Relaxed structures: MgCo6Ge6

Biaxial strain was applied to MgCo6Ge6 in the (0001) plane. Positive strain is tensile. The atoms and the rest of the lattice relaxed, so that the only stress is the imposed one.

MgCo6Ge6 (P6/mmm), -3% biaxial strain in the (0001) plane, relaxed in PBEsol:
{"group": "P6/mmm", "cell": {"a": 4.843, "c": 7.744}, "sites": [["Co", "6i", 0, 0.5, 0.2495], ["Ge", "2c", "1/3", "2/3", 0], ["Ge", "2d", "1/3", "2/3", 0.5], ["Ge", "2e", 0, 0, 0.3373], ["Mg", "1a", 0, 0, 0]]}

MgCo6Ge6 (P6/mmm), -1.5% biaxial strain in the (0001) plane, relaxed in PBEsol:
{"group": "P6/mmm", "cell": {"a": 4.918, "c": 7.682}, "sites": [["Co", "6i", 0, 0.5, 0.2497], ["Ge", "2c", "1/3", "2/3", 0], ["Ge", "2d", "1/3", "2/3", 0.5], ["Ge", "2e", 0, 0, 0.3374], ["Mg", "1a", 0, 0, 0]]}

MgCo6Ge6 (P6/mmm), +1.5% biaxial strain in the (0001) plane, relaxed in PBEsol:
{"group": "P6/mmm", "cell": {"a": 5.068, "c": 7.577}, "sites": [["Co", "6i", 0, 0.5, 0.25], ["Ge", "2c", "1/3", "2/3", 0], ["Ge", "2d", "1/3", "2/3", 0.5], ["Ge", "2e", 0, 0, 0.3376], ["Mg", "1a", 0, 0, 0]]}

MgCo6Ge6 (P6/mmm), +3% biaxial strain in the (0001) plane, relaxed in PBEsol:
{"group": "P6/mmm", "cell": {"a": 5.143, "c": 7.533}, "sites": [["Co", "6i", 0, 0.5, 0.2501], ["Ge", "2c", "1/3", "2/3", 0], ["Ge", "2d", "1/3", "2/3", 0.5], ["Ge", "2e", 0, 0, 0.3376], ["Mg", "1a", 0, 0, 0]]}

MgCo6Ge6 (P6/mmm), +3% biaxial strain in the (0001) plane, other dimensions held, relaxed in PBEsol:
{"group": "P6/mmm", "cell": {"a": 5.143, "c": 7.626}, "sites": [["Co", "6i", 0, 0.5, 0.2503], ["Ge", "2c", "1/3", "2/3", 0], ["Ge", "2d", "1/3", "2/3", 0.5], ["Ge", "2e", 0, 0, 0.3377], ["Mg", "1a", 0, 0, 0]]}
